Relaxed structures: In2SSe2

In In2SSe2, one In atom in 12 was replaced by Ti, Ga or Cd. All runs used one cell of 30 atoms, in which the atoms and the lattice relaxed.

In2SSe2 (I41md), relaxed in HSE06:
{"group": "I4_1md", "cell": {"a": 7.497, "c": 12.228}, "sites": [["In", "8b", 0, 0.2619, 0.2499], ["S", "4a", 0, 0, 0.3638], ["Se", "8b", 0, 0.2555, 0.037]]}

Ti substituting for In in In2SSe2 (I41md), 1 in 12, spin-polarized, relaxed in r2SCAN:
30
Lattice="0 7.4819 -0.0381 7.476 0 0 3.738 3.8378 -18.1263" pbc="T T T"
Ti 3.738 5.602 -18.095
S 7.476 7.546 -16.583
Se 3.738 5.619 -15.61
Se 3.738 9.475 -15.551
In 5.523 7.557 -15.168
In 9.429 7.557 -15.168
S 7.476 3.717 -13.526
Se 5.551 7.482 -12.564
Se 9.401 7.482 -12.564
In 7.476 5.696 -12.145
In 7.476 9.262 -12.121
S 3.738 3.754 -10.491
Se 7.476 5.69 -9.538
Se 7.476 9.319 -9.518
In 5.695 3.771 -9.078
In 9.257 3.771 -9.078
S 3.738 7.553 -7.472
Se 1.812 3.811 -6.473
Se 5.664 3.811 -6.473
In 3.738 5.597 -6.058
In 3.738 2.033 -6.027
S 7.476 7.543 -4.472
Se 3.738 5.647 -3.454
Se 3.738 2.012 -3.42
In 1.947 7.573 -3.042
In 5.529 7.573 -3.042
S 7.476 3.616 -1.295
Se 1.873 0.09 -0.399
Se 5.603 0.09 -0.399
In 7.476 5.732 -0.049

Ti substituting for In in In2SSe2 (I41md), 1 in 12, spin-polarized, relaxed in PBEsol:
30
Lattice="0 7.4567 -0.0694 7.3951 0 0 3.6976 3.9016 -17.9944" pbc="T T T"
Ti 3.698 5.466 -17.948
S 7.395 7.512 -16.523
Se 3.698 5.623 -15.5
Se 3.698 9.481 -15.508
In 5.467 7.577 -15.09
In 9.323 7.577 -15.09
S 7.395 3.726 -13.444
Se 5.47 7.492 -12.49
Se 9.32 7.492 -12.49
In 7.395 5.712 -12.08
In 7.395 9.266 -12.051
S 3.698 3.781 -10.445
Se 7.395 5.737 -9.478
Se 7.395 9.318 -9.451
In 5.633 3.809 -9.016
In 9.157 3.809 -9.016
S 3.698 7.673 -7.442
Se 1.771 3.917 -6.416
Se 5.624 3.917 -6.416
In 3.698 5.706 -6.054
In 3.698 2.157 -5.941
S 7.395 7.627 -4.492
Se 3.698 5.743 -3.46
Se 3.698 2.153 -3.328
In 1.921 7.677 -3.041
In 5.474 7.677 -3.041
S 7.395 3.325 -1.305
Se 1.869 7.466 -0.441
Se 5.526 7.466 -0.441
In 7.395 5.547 -0.16

Ti substituting for In in In2SSe2 (I41md), 1 in 12, spin-polarized, relaxed in HSE06:
30
Lattice="0 7.4724 -0.034 7.4923 0 0 3.7461 3.8224 -18.2697" pbc="T T T"
Ti 3.746 5.627 -18.259
In 3.746 9.592 -18.281
S 7.492 7.537 -16.676
Se 3.746 5.605 -15.756
Se 3.746 9.449 -15.671
In 5.532 7.53 -15.281
In 9.453 7.53 -15.281
S 7.492 3.71 -13.607
Se 5.574 7.465 -12.678
Se 9.41 7.465 -12.678
In 7.492 5.683 -12.233
In 7.492 9.244 -12.216
S 3.746 3.744 -10.54
Se 7.492 5.666 -9.627
Se 7.492 9.309 -9.614
In 5.708 3.758 -9.147
In 9.276 3.758 -9.147
S 3.746 7.523 -7.505
Se 1.827 3.788 -6.543
Se 5.665 3.788 -6.543
In 3.746 2.012 -6.078
In 3.746 5.57 -6.1
S 7.492 7.518 -4.463
Se 3.746 1.977 -3.474
Se 3.746 5.625 -3.496
In 1.954 7.539 -3.057
In 5.538 7.539 -3.057
S 7.492 3.689 -1.279
Se 1.881 0.101 -0.42
Se 5.612 0.101 -0.42

Ga substituting for In in In2SSe2 (I41md), 1 in 12, relaxed in r2SCAN:
30
Lattice="0 7.4126 -0.0671 7.479 0 0 3.7395 3.8718 -18.1245" pbc="T T T"
Ga 3.74 5.57 -18.105
In 3.74 9.492 -18.145
S 7.479 7.564 -16.614
Se 3.74 5.618 -15.69
Se 3.74 9.462 -15.541
In 5.526 7.524 -15.199
In 9.432 7.524 -15.199
S 7.479 3.701 -13.557
Se 5.546 7.435 -12.594
Se 9.412 7.435 -12.594
In 7.479 5.667 -12.165
In 7.479 9.201 -12.154
S 3.74 3.759 -10.495
Se 7.479 5.685 -9.557
Se 7.479 9.258 -9.552
In 5.696 3.774 -9.082
In 9.262 3.774 -9.082
S 3.74 7.523 -7.509
Se 1.806 3.818 -6.477
Se 5.673 3.818 -6.477
In 3.74 5.59 -6.07
In 3.74 2.057 -6.02
S 7.479 7.518 -4.487
Se 3.74 5.64 -3.467
Se 3.74 2.06 -3.411
In 1.945 7.562 -3.056
In 5.534 7.562 -3.056
S 7.479 3.528 -1.273
Se 1.853 0.095 -0.386
Se 5.626 0.095 -0.386

Ga substituting for In in In2SSe2 (I41md), 1 in 12, relaxed in PBEsol:
30
Lattice="0 7.3441 -0.0675 7.4081 0 0 3.7041 3.838 -18.0368" pbc="T T T"
In 3.704 9.41 -18.052
Ga 3.704 5.531 -18.022
S 7.408 7.491 -16.553
Se 3.704 5.546 -15.606
Se 3.704 9.404 -15.453
In 5.476 7.459 -15.121
In 9.341 7.459 -15.121
S 7.408 3.659 -13.511
Se 5.468 7.362 -12.522
Se 9.348 7.362 -12.522
In 7.408 5.609 -12.106
In 7.408 9.114 -12.09
S 3.704 3.727 -10.467
Se 7.408 5.657 -9.504
Se 7.408 9.147 -9.494
In 5.64 3.739 -9.037
In 9.177 3.739 -9.037
S 3.704 7.454 -7.496
Se 1.763 3.783 -6.437
Se 5.645 3.783 -6.437
In 3.704 2.036 -5.989
In 3.704 5.541 -6.041
S 7.408 7.452 -4.49
Se 3.704 2.064 -3.387
Se 3.704 5.562 -3.444
In 1.924 7.489 -3.043
In 5.484 7.489 -3.043
S 7.408 3.507 -1.292
Se 1.859 0.098 -0.377
Se 5.549 0.098 -0.377

Ga substituting for In in In2SSe2 (I41md), 1 in 12, relaxed in HSE06:
30
Lattice="0 7.4187 -0.0652 7.4907 0 0 3.7453 3.8691 -18.2632" pbc="T T T"
In 3.745 9.496 -18.279
Ga 3.745 5.577 -18.249
S 7.491 7.564 -16.705
Se 3.745 5.623 -15.826
Se 3.745 9.449 -15.679
In 5.533 7.52 -15.31
In 9.448 7.52 -15.31
S 7.491 3.722 -13.628
Se 5.566 7.451 -12.705
Se 9.415 7.451 -12.705
In 7.491 5.685 -12.245
In 7.491 9.22 -12.249
S 3.745 3.774 -10.542
Se 7.491 5.685 -9.638
Se 7.491 9.283 -9.648
In 5.706 3.782 -9.148
In 9.275 3.782 -9.148
S 3.745 7.511 -7.534
Se 1.82 3.808 -6.544
Se 5.67 3.808 -6.544
In 3.745 2.045 -6.068
In 3.745 5.579 -6.107
S 7.491 7.511 -4.484
Se 3.745 2.035 -3.461
Se 3.745 5.641 -3.506
In 1.95 7.553 -3.073
In 5.541 7.553 -3.073
S 7.491 3.545 -1.268
Se 1.845 0.093 -0.406
Se 5.645 0.093 -0.406

Cd substituting for In in In2SSe2 (I41md), 1 in 12, relaxed in r2SCAN:
30
Lattice="0 7.5187 0.0264 7.3606 0 0 3.6803 3.6944 -18.3145" pbc="T T T"
S 7.361 7.463 -16.665
Se 3.68 5.5 -15.668
Se 3.68 9.385 -15.69
In 5.422 7.414 -15.24
In 9.299 7.414 -15.24
S 7.361 3.778 -13.584
Se 5.455 7.515 -12.623
Se 9.266 7.515 -12.623
In 7.361 5.721 -12.152
In 7.361 9.314 -12.184
S 3.68 3.744 -10.595
Se 7.361 5.68 -9.551
Se 7.361 9.315 -9.576
In 5.603 3.731 -9.146
In 9.118 3.731 -9.146
S 3.68 7.456 -7.484
Se 1.775 3.701 -6.543
Se 5.586 3.701 -6.543
In 3.68 1.894 -6.095
In 3.68 5.501 -6.065
S 7.361 7.461 -4.476
Se 3.68 1.873 -3.502
Se 3.68 5.508 -3.468
In 1.919 7.448 -3.019
In 5.442 7.448 -3.019
S 7.361 3.876 -1.491
Se 1.904 7.534 -0.428
Se 5.456 7.534 -0.428
Cd 7.361 1.954 -0.001
In 7.361 5.719 0.014

Cd substituting for In in In2SSe2 (I41md), 1 in 12, relaxed in PBEsol:
30
Lattice="0 7.4463 0.0249 7.2672 0 0 3.6336 3.6623 -18.2232" pbc="T T T"
In 3.634 9.329 -18.202
S 7.267 7.39 -16.618
Se 3.634 5.416 -15.595
Se 3.634 9.327 -15.599
In 5.354 7.343 -15.171
In 9.18 7.343 -15.171
S 7.267 3.74 -13.539
Se 5.356 7.441 -12.559
Se 9.178 7.441 -12.559
In 7.267 5.662 -12.093
In 7.267 9.225 -12.123
S 3.634 3.707 -10.572
Se 7.267 5.654 -9.497
Se 7.267 9.196 -9.521
In 5.529 3.696 -9.1
In 9.005 3.696 -9.1
S 3.634 7.387 -7.464
Se 1.723 3.669 -6.504
Se 5.544 3.669 -6.504
In 3.634 1.876 -6.058
In 3.634 5.454 -6.027
S 7.267 7.386 -4.474
Se 3.634 1.888 -3.472
Se 3.634 5.428 -3.437
In 1.894 7.38 -2.998
In 5.374 7.38 -2.998
S 7.267 3.834 -1.489
Se 1.91 7.475 -0.413
Se 5.357 7.475 -0.413
Cd 0 1.938 0.003

Cd substituting for In in In2SSe2 (I41md), 1 in 12, relaxed in HSE06:
30
Lattice="0 7.5643 0.0348 7.3386 0 0 3.6693 3.6969 -18.4807" pbc="T T T"
Cd 3.669 5.676 -18.43
In 3.669 9.416 -18.436
S 7.339 7.502 -16.779
Se 3.669 5.536 -15.797
Se 3.669 9.421 -15.84
In 5.4 7.451 -15.366
In 9.277 7.451 -15.366
S 7.339 3.782 -13.657
Se 5.449 7.546 -12.747
Se 9.228 7.546 -12.747
In 7.339 5.74 -12.257
In 7.339 9.353 -12.274
S 3.669 3.749 -10.664
Se 7.339 5.685 -9.656
Se 7.339 9.371 -9.665
In 5.59 3.74 -9.227
In 9.088 3.74 -9.227
S 3.669 7.508 -7.504
Se 1.779 3.724 -6.623
Se 5.56 3.724 -6.623
In 3.669 1.913 -6.152
In 3.669 5.53 -6.127
S 7.339 7.504 -4.504
Se 3.669 1.866 -3.555
Se 3.669 5.555 -3.526
In 1.916 7.489 -3.06
In 5.423 7.489 -3.06
S 7.339 3.886 -1.451
Se 1.88 7.566 -0.465
Se 5.459 7.566 -0.465
